Relaxed structures: CuZr2Sb3

The amount of Si in CuZr2Sb3 was varied, by putting it in place of one Sb atom (5-fold site) in cells of 24 and 12 atoms. In each cell the atoms and the lattice relaxed.

CuZr2Sb3 (P-4m2), relaxed in PBEsol (VASP):
{"group": "P-4m2", "cell": {"a": 3.877, "c": 8.555}, "sites": [["Cu", "1a", 0, 0, 0], ["Sb", "1b", 0.5, 0.5, 0], ["Sb", "2g", 0, 0.5, 0.3789], ["Zr", "2g", 0, 0.5, 0.7379]]}

CuZr2Sb3 (P-4m2), relaxed in SCAN (VASP):
{"group": "P-4m2", "cell": {"a": 3.894, "c": 8.597}, "sites": [["Cu", "1a", 0, 0, 0], ["Sb", "1b", 0.5, 0.5, 0], ["Sb", "2g", 0, 0.5, 0.3787], ["Zr", "2g", 0, 0.5, 0.7375]]}

Si substituting for Sb (5-fold site) in CuZr2Sb3 (P-4m2), 8.33% Si, relaxed in PBEsol (VASP):
24
Lattice="0 7.691 0 -7.727 0 0 3.8635 3.8455 8.555" pbc="T T T"
Cu 0 3.833 0.036
Cu -3.863 3.86 0.042
Sb -5.802 5.768 0.02
Sb -1.925 5.768 0.02
Cu -3.863 7.677 0.042
Cu 0 7.704 0.036
Zr -5.854 3.798 2.279
Zr -1.873 3.798 2.279
Zr -5.854 7.738 2.279
Zr -1.873 7.738 2.279
Si 0 1.923 2.949
Sb -3.863 1.923 3.248
Sb -3.863 5.768 3.224
Sb 0 5.768 3.309
Sb -1.926 3.835 5.289
Sb 1.926 3.835 5.289
Sb -1.926 7.701 5.289
Sb 1.926 7.701 5.289
Zr -3.864 5.768 6.312
Zr 0 5.768 6.331
Zr -3.864 9.614 6.326
Zr 0 9.614 6.278
Sb -1.931 5.768 8.552
Sb 1.931 5.768 8.552

Si substituting for Sb (5-fold site) in CuZr2Sb3 (P-4m2), 16.7% Si, relaxed in PBEsol (VASP) (doubtful):
12
Lattice="-3.8858 3.7753 0 -3.8858 -3.7753 0 3.8858 0 8.6338" pbc="T T T"
Sb -5.692 1.888 0.01
Sb -2.079 1.888 0.01
Cu -3.886 -3.636 0.244
Cu -3.886 -0.139 0.244
Si -3.886 -1.888 2.4
Zr -5.829 0 2.369
Zr -1.943 0 2.369
Sb -3.886 1.888 3.44
Sb -1.943 0 5.339
Sb 1.943 0 5.339
Zr 0 1.888 6.291
Zr 0 -1.888 6.48

Si substituting for Sb (5-fold site) in CuZr2Sb3 (P-4m2), 16.7% Si, relaxed in SCAN (VASP):
12
Lattice="-3.909 3.7648 0 -3.909 -3.7648 0 3.909 0 8.7618" pbc="T T T"
Sb -5.717 1.882 0.019
Sb -2.101 1.882 0.019
Cu -3.909 -3.607 0.254
Cu -3.909 -0.158 0.254
Si -3.909 -1.882 2.259
Zr -5.864 0 2.421
Zr -1.955 0 2.421
Sb -3.909 1.882 3.518
Sb -1.955 0 5.433
Sb 1.955 0 5.433
Zr 0 1.882 6.434
Zr 0 -1.882 6.582
